Relaxed structures: Ta4B3Sn

One point defect at a time was put into Ta4B3Sn: B vacancy (site 1 of 2); Sn-on-Ta antisite (6-fold site). The perfect cell has 48 atoms. Its lattice was held, and the atoms relaxed.

Ta4B3Sn (P63/mmc), relaxed in r2SCAN+SOC:
{"group": "P6_3/mmc", "cell": {"a": 3.27, "c": 24.32}, "sites": [["B", "2a", 0, 0, 0], ["B", "4f", "1/3", "2/3", 0.6084], ["Sn", "2c", "1/3", "2/3", 0.25], ["Ta", "4e", 0, 0, 0.157], ["Ta", "4f", "1/3", "2/3", 0.0528]]}

A neutral B vacancy (site 1 of 2) in Ta4B3Sn (P63/mmc), 48-atom cell, relaxed in r2SCAN:
{"group": "P-31m", "cell": {"a": 5.666, "c": 24.33}, "sites": [["B", "1b", 0, 0, 0.5], ["B", "2c", "1/3", "2/3", 0], ["B", "2d", "1/3", "2/3", 0.5], ["B", "6k", 0, 0.3333, 0.6084], ["B", "6k", 0, 0.3338, 0.8926], ["Sn", "6k", 0, 0.332, 0.2501], ["Ta", "2e", 0, 0, 0.1552], ["Ta", "2e", 0, 0, 0.3432], ["Ta", "4h", "1/3", "2/3", 0.1576], ["Ta", "4h", "1/3", "2/3", 0.3429], ["Ta", "6k", 0, 0.3333, 0.4473], ["Ta", "6k", 0, 0.3451, 0.0542]]}

A neutral B vacancy (site 1 of 2) in Ta4B3Sn (P63/mmc), 48-atom cell, relaxed in PBEsol:
{"group": "P-31m", "cell": {"a": 5.631, "c": 24.253}, "sites": [["B", "1b", 0, 0, 0.5], ["B", "2c", "1/3", "2/3", 0], ["B", "2d", "1/3", "2/3", 0.5], ["B", "6k", 0, 0.3334, 0.6082], ["B", "6k", 0, 0.334, 0.8929], ["Sn", "6k", 0, 0.3321, 0.2501], ["Ta", "2e", 0, 0, 0.1554], ["Ta", "2e", 0, 0, 0.343], ["Ta", "4h", "1/3", "2/3", 0.1575], ["Ta", "4h", "1/3", "2/3", 0.3428], ["Ta", "6k", 0, 0.3334, 0.4472], ["Ta", "6k", 0, 0.343, 0.054]]}

A neutral B vacancy (site 1 of 2) in Ta4B3Sn (P63/mmc), 48-atom cell, relaxed in r2SCAN+SOC:
{"group": "P-31m", "cell": {"a": 5.663, "c": 24.32}, "sites": [["B", "1b", 0, 0, 0.5], ["B", "2c", "1/3", "2/3", 0], ["B", "2d", "1/3", "2/3", 0.5], ["B", "6k", 0, 0.3334, 0.6084], ["B", "6k", 0, 0.3336, 0.8927], ["Sn", "6k", 0, 0.332, 0.2501], ["Ta", "2e", 0, 0, 0.1552], ["Ta", "2e", 0, 0, 0.3432], ["Ta", "4h", "1/3", "2/3", 0.1576], ["Ta", "4h", "1/3", "2/3", 0.3429], ["Ta", "6k", 0, 0.3334, 0.4472], ["Ta", "6k", 0, 0.3445, 0.0542]]}

A neutral Sn-on-Ta antisite (6-fold site) in Ta4B3Sn (P63/mmc), 48-atom cell, relaxed in r2SCAN:
{"group": "P31m", "cell": {"a": 5.666, "c": 24.33}, "sites": [["B", "1a", 0, 0, 0.1095], ["B", "1a", 0, 0, 0.3916], ["B", "2b", "1/3", "2/3", 0.1098], ["B", "2b", "1/3", "2/3", 0.3916], ["B", "3c", 0, 0.3332, 0.4997], ["B", "3c", 0, 0.3435, 0.002], ["B", "3c", 0, 0.6555, 0.889], ["B", "3c", 0, 0.667, 0.6077], ["Sn", "1a", 0, 0, 0.7483], ["Sn", "1a", 0, 0, 0.9476], ["Sn", "2b", "1/3", "2/3", 0.749], ["Sn", "3c", 0, 0.6668, 0.2507], ["Ta", "1a", 0, 0, 0.5521], ["Ta", "2b", "1/3", "2/3", 0.5522], ["Ta", "2b", "1/3", "2/3", 0.9475], ["Ta", "3c", 0, 0.3267, 0.8421], ["Ta", "3c", 0, 0.3334, 0.6561], ["Ta", "3c", 0, 0.3334, 0.3432], ["Ta", "3c", 0, 0.3343, 0.1583], ["Ta", "3c", 0, 0.6668, 0.4471], ["Ta", "3c", 0, 0.6688, 0.0541]]}

A neutral Sn-on-Ta antisite (6-fold site) in Ta4B3Sn (P63/mmc), 48-atom cell, relaxed in PBEsol:
{"group": "P31m", "cell": {"a": 5.631, "c": 24.253}, "sites": [["B", "1a", 0, 0, 0.6081], ["B", "1a", 0, 0, 0.8907], ["B", "2b", "1/3", "2/3", 0.6081], ["B", "2b", "1/3", "2/3", 0.8905], ["B", "3c", 0, 0.333, 0.3925], ["B", "3c", 0, 0.3445, 0.1107], ["B", "3c", 0, 0.6567, 0.998], ["B", "3c", 0, 0.6668, 0.5003], ["Sn", "1a", 0, 0, 0.0525], ["Sn", "1a", 0, 0, 0.2517], ["Sn", "2b", "1/3", "2/3", 0.251], ["Sn", "3c", 0, 0.3332, 0.7493], ["Ta", "1a", 0, 0, 0.4478], ["Ta", "2b", "1/3", "2/3", 0.0526], ["Ta", "2b", "1/3", "2/3", 0.4477], ["Ta", "3c", 0, 0.3314, 0.9457], ["Ta", "3c", 0, 0.3332, 0.553], ["Ta", "3c", 0, 0.6657, 0.8417], ["Ta", "3c", 0, 0.6666, 0.657], ["Ta", "3c", 0, 0.6666, 0.3437], ["Ta", "3c", 0, 0.6734, 0.158]]}

A neutral Sn-on-Ta antisite (6-fold site) in Ta4B3Sn (P63/mmc), 48-atom cell, relaxed in r2SCAN+SOC:
{"group": "P31m", "cell": {"a": 5.663, "c": 24.32}, "sites": [["B", "1a", 0, 0, 0.6084], ["B", "1a", 0, 0, 0.8905], ["B", "2b", "1/3", "2/3", 0.6084], ["B", "2b", "1/3", "2/3", 0.8902], ["B", "3c", 0, 0.3331, 0.3922], ["B", "3c", 0, 0.3444, 0.111], ["B", "3c", 0, 0.6566, 0.998], ["B", "3c", 0, 0.6668, 0.5003], ["Sn", "1a", 0, 0, 0.0524], ["Sn", "1a", 0, 0, 0.2517], ["Sn", "2b", "1/3", "2/3", 0.251], ["Sn", "3c", 0, 0.3332, 0.7493], ["Ta", "1a", 0, 0, 0.4479], ["Ta", "2b", "1/3", "2/3", 0.0524], ["Ta", "2b", "1/3", "2/3", 0.4478], ["Ta", "3c", 0, 0.3314, 0.9458], ["Ta", "3c", 0, 0.3332, 0.5529], ["Ta", "3c", 0, 0.6657, 0.8417], ["Ta", "3c", 0, 0.6666, 0.6568], ["Ta", "3c", 0, 0.6666, 0.3439], ["Ta", "3c", 0, 0.6734, 0.1579]]}
